Crystal record: Ru2Al3Ga (C2)

This crystal was derived from RuAl2 (Fddd) by replacing 25% of the Al by Ga in an ordered pattern.

How was it computed?
The geometry is from HSE06 (VASP, 450 eV cutoff) under symmetry constraints. Values from r2SCAN (VASP), the machine-learned potential PET-OMat-S+D3(BJ) and TM (VASP) follow a separate relaxation.

Computing times, on virtual CPUs of a shared Intel Xeon server
Method | k-points | One run
HSE06 (VASP) | 4×4×4 | 10 min on 16 CPUs
r2SCAN (VASP) | 7×7×7 | 5.2 min on 1 CPU
TM (VASP) | 7×7×7 | 4.1 min on 1 CPU
HSE03 (VASP) | 4×4×4 | 4.8 min on 16 CPUs
PET-OMat-S+D3(BJ) | n/a | under 1 s on 1 CPU
One run is the wall time to compute the 6-atom cell from scratch, at fixed geometry with those k-points, plus any analysis of its bands, orbitals and charges, which differs between methods. Semilocal runs correct the energies, forces and stresses of HSE06 (VASP) for a coarse k-mesh, and a single run's time leaves them out.

TM is Tao and Mo's meta-GGA, which comes from an expansion of the density matrix. TM typically makes a semiconductor's gap 1.0 eV too narrow. The HSE06 k-mesh is coarse, which can put its gap about 0.05 eV off.

Where are the atoms?
The crystal is monoclinic (C2). Its primitive cell in fractional coordinates:
a, b, c = 5.925, 4.948, 4.641 Å; α, β, γ = 76.26°, 54.46°, 49.54°
Ga 0.0808 0.4192 0.0808
Al 0.1716 0.8284 0.1716
Al 0.4215 0.0785 0.4215
Al 0.8286 0.1714 0.8286
Ru 0.7494 0.7506 0.7494
Ru 0.4981 0.5019 0.4981

What does the calculation predict?
Property | HSE06 | r2SCAN | PET-OMat-S+D3(BJ) | TM
Band gap (eV) | 0.61 | 0.20 | n/a | 0.18
Formation energy (eV/atom) | −0.813 | −0.701 | −0.620 | −0.662
Volume per atom (Å³) | 13.68 | 13.76 | 13.68 | 13.70
Bulk modulus (GPa) | n/a | n/a | 177 | n/a

In HSE06 the gap is indirect; the valence edge is mainly Al p, Ga p and Ru p.

What is known of its stability?
At 0 K, PET-OMat-S+D3(BJ) finds no imaginary vibration in a supercell of 48 atoms.